Relaxed structures: TiHfSi

Biaxial strain was applied to TiHfSi in the (0001) plane. Positive strain is tensile. Indices refer to the conventional cell of the ordered crystal (P63/mmc). The atoms and the rest of the lattice relaxed, so that the only stress is the imposed one.

TiHfSi (P63/mmc), -1.2% biaxial strain in the (0001) plane, relaxed in PBEsol:
{"group": "P6_3/mmc", "cell": {"a": 4.437, "c": 5.621}, "sites": [["Hf", "2a", 0, 0, 0], ["Si", "2d", "1/3", "2/3", 0.75], ["Ti", "2c", "1/3", "2/3", 0.25]]}

TiHfSi (P63/mmc), +1.2% biaxial strain in the (0001) plane, relaxed in PBEsol:
{"group": "P6_3/mmc", "cell": {"a": 4.545, "c": 5.533}, "sites": [["Hf", "2a", 0, 0, 0], ["Si", "2d", "1/3", "2/3", 0.75], ["Ti", "2c", "1/3", "2/3", 0.25]]}

TiHfSi (P63/mmc), +2.4% biaxial strain in the (0001) plane, relaxed in PBEsol:
{"group": "P6_3/mmc", "cell": {"a": 4.599, "c": 5.494}, "sites": [["Hf", "2a", 0, 0, 0], ["Si", "2d", "1/3", "2/3", 0.75], ["Ti", "2c", "1/3", "2/3", 0.25]]}

TiHfSi (P63/mmc), +2.4% biaxial strain in the (0001) plane, other dimensions held, relaxed in PBEsol:
{"group": "P6_3/mmc", "cell": {"a": 4.599, "c": 5.574}, "sites": [["Hf", "2a", 0, 0, 0], ["Si", "2d", "1/3", "2/3", 0.75], ["Ti", "2c", "1/3", "2/3", 0.25]]}
